Relaxed structures: InGa3N4

One point defect at a time was put into InGa3N4: N vacancy (site 1 of 4); N vacancy (site 3 of 4); In vacancy. The perfect cell has 32 atoms. Its lattice was held, and the atoms relaxed.

A neutral N vacancy (site 1 of 4) in InGa3N4 (P3m1), 32-atom cell, spin-polarized, relaxed in PBEsol (VASP):
{"group": "P3m1", "cell": {"a": 6.527, "c": 10.712}, "sites": [["Ga", "1a", 0, 0, 0.2719], ["Ga", "1a", 0, 0, 0.7373], ["Ga", "1c", "2/3", "1/3", 0.4988], ["Ga", "3d", 0.0008, 0.5004, 0.7395], ["Ga", "3d", 0.1677, 0.3355, 0.5003], ["Ga", "3d", 0.5009, 0.0017, 0.2569], ["In", "1c", "2/3", "1/3", 0.9959], ["In", "3d", 0.1535, 0.3069, 0.0004], ["N", "1a", 0, 0, 0.5536], ["N", "1c", "2/3", "1/3", 0.316], ["N", "1c", "2/3", "1/3", 0.7939], ["N", "3d", 0.0048, 0.5024, 0.0772], ["N", "3d", 0.1665, 0.333, 0.7946], ["N", "3d", 0.1675, 0.335, 0.3155], ["N", "3d", 0.5001, 0.0002, 0.5556]]}

A neutral N vacancy (site 3 of 4) in InGa3N4 (P3m1), 32-atom cell, relaxed in PBEsol (VASP):
{"group": "P3m1", "cell": {"a": 6.527, "c": 10.712}, "sites": [["Ga", "1a", 0, 0, 0.4855], ["Ga", "1b", "1/3", "2/3", 0.2577], ["Ga", "1b", "1/3", "2/3", 0.7386], ["Ga", "3d", 0.001, 0.5005, 0.4996], ["Ga", "3d", 0.3319, 0.1659, 0.7369], ["Ga", "3d", 0.3364, 0.1682, 0.2622], ["In", "1a", 0, 0, 0.9981], ["In", "3d", 0.501, 0.002, 0.998], ["N", "1a", 0, 0, 0.7959], ["N", "1b", "1/3", "2/3", 0.0787], ["N", "1b", "1/3", "2/3", 0.5566], ["N", "3d", 0.002, 0.501, 0.3179], ["N", "3d", 0.3309, 0.1655, 0.5538], ["N", "3d", 0.3316, 0.1658, 0.0838], ["N", "3d", 0.5003, 0.0006, 0.7942]]}

A neutral In vacancy in InGa3N4 (P3m1), 32-atom cell, spin-polarized, relaxed in PBEsol (VASP):
{"group": "P3m1", "cell": {"a": 6.527, "c": 10.712}, "sites": [["Ga", "1b", "1/3", "2/3", 0.5012], ["Ga", "1c", "2/3", "1/3", 0.2609], ["Ga", "1c", "2/3", "1/3", 0.7382], ["Ga", "3d", 0.1667, 0.3334, 0.7401], ["Ga", "3d", 0.1676, 0.3352, 0.2589], ["Ga", "3d", 0.3333, 0.1666, 0.4994], ["In", "3d", 0.3352, 0.1676, 0.9968], ["N", "1b", "1/3", "2/3", 0.3184], ["N", "1b", "1/3", "2/3", 0.7784], ["N", "1c", "2/3", "1/3", 0.0811], ["N", "1c", "2/3", "1/3", 0.5565], ["N", "3d", 0.1656, 0.3313, 0.0806], ["N", "3d", 0.166, 0.332, 0.5561], ["N", "3d", 0.3335, 0.1668, 0.7954], ["N", "3d", 0.3336, 0.1668, 0.3175]]}
